Relaxed structures: Ba2CuH6

In Ba2CuH6, a fraction x of the Cu atoms was replaced by Zn. Every composition used one cell of 18 atoms with 2 of these sites, and the atoms and the lattice relaxed.

Ba2CuH6 (started in I4/mmm), relaxed in PBEsol (VASP) (doubtful: it relaxed to a cell whose proportions differ from the given one's by over 8%):
{"group": "Fmmm", "cell": {"a": 5.578, "b": 5.579, "c": 14.708}, "sites": [["Ba", "8i", 0, 0, 0.3599], ["Cu", "4a", 0, 0, 0], ["H", "8e", 0.25, 0.25, 0], ["H", "8f", 0.25, 0.25, 0.25], ["H", "8i", 0, 0, 0.1076]]}

Ba4ZnCuH12 (Cmmm), unstable to distortion according to a learned potential, relaxed in PBEsol (VASP) (doubtful: it relaxed to a cell whose proportions differ from the given one's by over 8%):
{"group": "Cmmm", "cell": {"a": 5.64, "b": 14.566, "c": 5.639}, "sites": [["Ba", "4i", 0, 0.3589, 0], ["Ba", "4j", 0, 0.1409, 0.5], ["Cu", "2c", 0, 0.5, 0.5], ["H", "4i", 0, 0.1143, 0], ["H", "4j", 0, 0.3905, 0.5], ["H", "8m", 0.25, 0.25, 0.2504], ["H", "8o", 0.2417, 0.5, 0.2582], ["Zn", "2a", 0, 0, 0]]}

Ba2ZnH6 (Fmmm), relaxed in r2SCAN (VASP):
{"group": "Fmmm", "cell": {"a": 5.768, "b": 5.769, "c": 14.854}, "sites": [["Ba", "8i", 0, 0, 0.3578], ["H", "8e", 0.25, 0.25, 0], ["H", "8f", 0.25, 0.25, 0.25], ["H", "8i", 0, 0, 0.1118], ["Zn", "4a", 0, 0, 0]]}

Ba2ZnH6 (started in Fmmm), relaxed in PBEsol (VASP) (doubtful: it relaxed to a cell whose proportions differ from the given one's by over 8%):
{"group": "I4/mmm", "cell": {"a": 4.009, "c": 14.6}, "sites": [["Ba", "4e", 0, 0, 0.3583], ["H", "4c", 0, 0.5, 0], ["H", "4d", 0, 0.5, 0.25], ["H", "4e", 0, 0, 0.1148], ["Zn", "2a", 0, 0, 0]]}
